Relaxed structures: Y5PtZn4

Films of Y5PtZn4 with (101) faces were cut to different thicknesses. Each has the bulk's composition, and bare surfaces. Indices refer to the conventional cell of the ordered crystal (P4/mmm). On the cubic axes of the simpler crystal in which Zn and Pt aren't told apart, (101) is of the type {510}. The in-plane lattice was held at the bulk's, and all atoms relaxed.

The (101) surface of Y5PtZn4 (P4/mmm), 3.5 Å film, relaxed in r2SCAN:
10
Lattice="17.9616 0 0 0 3.5585 0 0 0 15.7972" pbc="T T F"
Y 9.642 0 6.407
Zn 1.438 1.779 6.851
Zn 5.629 1.779 7.433
Y 13.275 0 7.488
Y 17.25 0 7.899
Pt 8.269 1.779 7.899
Y 3.263 0 8.309
Zn 10.909 1.779 8.364
Zn 15.1 1.779 8.946
Y 6.896 0 9.39

The (101) surface of Y5PtZn4 (P4/mmm), 3.5 Å film, relaxed in PBEsol:
10
Lattice="17.6973 0 0 0 3.5229 0 0 0 15.7972" pbc="T T F"
Y 9.51 0 6.406
Zn 1.493 1.761 6.913
Y 13.094 0 7.324
Zn 5.487 1.761 7.461
Y 16.996 0 7.899
Pt 8.147 1.761 7.899
Zn 10.808 1.761 8.336
Y 3.201 0 8.473
Zn 14.802 1.761 8.884
Y 6.784 0 9.392

The (101) surface of Y5PtZn4 (P4/mmm), 6.9 Å film, relaxed in r2SCAN:
20
Lattice="17.9616 0 0 0 3.5585 0 0 0 19.2496" pbc="T T F"
Zn 1.605 1.779 6.545
Y 10.01 0 6.89
Zn 4.266 1.779 6.882
Y 13.608 0 7.334
Y 17.307 0 7.937
Pt 8.692 1.779 8.443
Y 2.712 0 8.549
Y 6.338 0 8.625
Zn 11.528 1.779 8.753
Zn 15.21 1.779 9.107
Zn 0.616 1.779 10.143
Zn 4.298 1.779 10.496
Y 9.489 0 10.625
Y 13.114 0 10.701
Pt 7.134 1.779 10.807
Y 16.48 0 11.313
Y 2.218 0 11.916
Y 5.816 0 12.36
Zn 11.561 1.779 12.367
Zn 14.221 1.779 12.704

The (101) surface of Y5PtZn4 (P4/mmm), 6.9 Å film, relaxed in PBEsol:
20
Lattice="17.6973 0 0 0 3.5229 0 0 0 19.2496" pbc="T T F"
Zn 1.559 1.761 6.556
Y 9.884 0 6.899
Zn 4.223 1.761 6.908
Y 13.422 0 7.354
Y 17.058 0 7.948
Pt 8.563 1.761 8.446
Y 2.665 0 8.573
Y 6.224 0 8.654
Zn 11.37 1.761 8.766
Zn 14.99 1.761 9.14
Zn 0.603 1.761 10.109
Zn 4.223 1.761 10.484
Y 9.37 0 10.595
Y 12.928 0 10.677
Pt 7.03 1.761 10.804
Y 16.233 0 11.302
Y 2.171 0 11.895
Zn 11.371 1.761 12.341
Y 5.71 0 12.35
Zn 14.035 1.761 12.694

The (101) surface of Y5PtZn4 (P4/mmm), 10.4 Å film, relaxed in r2SCAN:
30
Lattice="17.9616 0 0 0 3.5585 0 0 0 22.702" pbc="T T F"
Zn 1.524 1.779 6.467
Y 9.914 0 6.797
Zn 4.462 1.779 6.952
Y 13.569 0 7.354
Y 17.239 0 7.823
Y 2.709 0 8.439
Pt 8.559 1.779 8.377
Zn 11.545 1.779 8.64
Y 6.331 0 8.87
Zn 15.165 1.779 9.17
Zn 0.586 1.779 9.892
Y 9.577 0 10.355
Zn 4.08 1.779 10.389
Y 13.075 0 10.722
Y 16.538 0 11.351
Pt 7.557 1.779 11.351
Y 2.039 0 11.98
Y 5.538 0 12.347
Zn 11.035 1.779 12.313
Zn 14.528 1.779 12.81
Zn 17.911 1.779 13.532
Y 8.784 0 13.832
Zn 3.569 1.779 14.062
Y 12.405 0 14.263
Pt 6.555 1.779 14.325
Y 15.837 0 14.879
Y 1.545 0 15.348
Zn 10.652 1.779 15.75
Y 5.201 0 15.905
Zn 13.59 1.779 16.235

The (101) surface of Y5PtZn4 (P4/mmm), 10.4 Å film, relaxed in PBEsol:
30
Lattice="17.6973 0 0 0 3.5229 0 0 0 22.702" pbc="T T F"
Zn 1.506 1.761 6.508
Y 9.799 0 6.818
Zn 4.434 1.761 7.03
Y 13.402 0 7.383
Y 17 0 7.875
Pt 8.44 1.761 8.389
Y 2.66 0 8.49
Zn 11.394 1.761 8.656
Y 6.239 0 8.934
Zn 14.949 1.761 9.222
Zn 0.582 1.761 9.922
Y 9.46 0 10.34
Zn 4.015 1.761 10.412
Y 12.883 0 10.719
Y 16.295 0 11.351
Pt 7.446 1.761 11.351
Y 2.009 0 11.983
Zn 10.877 1.761 12.29
Y 5.433 0 12.362
Zn 14.31 1.761 12.78
Zn 17.641 1.761 13.481
Y 8.653 0 13.768
Zn 3.498 1.761 14.046
Y 12.232 0 14.212
Pt 6.452 1.761 14.313
Y 15.589 0 14.827
Y 1.491 0 15.319
Zn 10.458 1.761 15.672
Y 5.093 0 15.884
Zn 13.386 1.761 16.194
